Tetragonal Au2PbSb from first principles

This crystal was modelled from Au2SnSb (R-3m) by rearranging the Sn and Sb atoms into a pattern of space group P4/mmm, then replacing Sn by Pb.

r2SCAN: meta-GGA DFT (VASP), gave the structure
HSE06: hybrid DFT (VASP), relaxed for itself
PBEsol: plane-wave DFT (VASP), relaxed for itself

Computing times, on virtual CPUs of a shared Intel Xeon server
Method | k-points | One run
r2SCAN (VASP) | 9×9×7 | not given
r2SCAN (GPAW) | 9×9×7 | 1.9 min on 4 CPUs
PBEsol (VASP) | 9×9×7 | not given
rSCAN (GPAW) | 9×9×7 | 2.6 min on 4 CPUs
rMS-RPBEl (VASP) | 9×9×7 | not given
HSE06 (VASP) | 8×8×6 | not given
RPA@r2SCAN (VASP) | n/a | not given
One run is the wall time to compute the 4-atom cell from scratch, at fixed geometry with those k-points, plus any analysis of its bands, orbitals and charges, which differs between methods. HSE06 (VASP) takes its exact exchange from every second k-point along each axis. The RPA's time for a cell covers about twenty starts of its program, on the primitive cell and several k-meshes, which count as one run.

The Fermi velocity is from interpolated bands, which at times puts it 10 to 20% too low. HSE06 tends to make a metal's bands too wide and its moments too large, so a GGA is often nearer to measurement. The density of states is a broadened average over interpolated bands, and can be 20% or more from the value at the Fermi level itself.

The crystal is tetragonal (P4/mmm). Its primitive cell in JSON:
{"lattice_angstrom": [[1.95, -1.2042, 3.402], [2.0835, 3.533, 0.0563], [-4.1574, 2.4003, 3.2327]], "species": ["Pb", "Sb", "Au", "Au"], "fractional": [[0.0, 0.0, 0.0], [0.5, 0.5, 0.5], [0.0, 0.0, 0.5], [0.5, 0.5, 0.0]]}

Formation energy (eV/atom): r2SCAN gives −0.052, HSE06 gives 0.010, PBEsol gives −0.025
Volume per atom (Å³): r2SCAN gives 24.35, HSE06 gives 24.32, PBEsol gives 23.66
Density of states at E_F (states/eV per atom): r2SCAN gives 0.43, HSE06 gives 0.40, PBEsol gives 0.44
Highest phonon at Γ (cm⁻¹): PBEsol gives 118
Mean Fermi velocity (10⁵ m/s): r2SCAN gives 11.4, HSE06 gives 12.3, PBEsol gives 11.2

It has no band gap in r2SCAN. It has none in HSE06 either.

At 0 K, local-orbital optB88-vdW in the program SIESTA finds almost no stiffness against one strain. The RPA's numerical error is about 5 meV per atom in a crystal with a clear gap and 15 in one without, or at times three times that, so it doesn't resolve smaller differences. In RPA@r2SCAN (VASP), at the r2SCAN geometry, this crystal's formation energy from the elements is 0.022 eV/atom.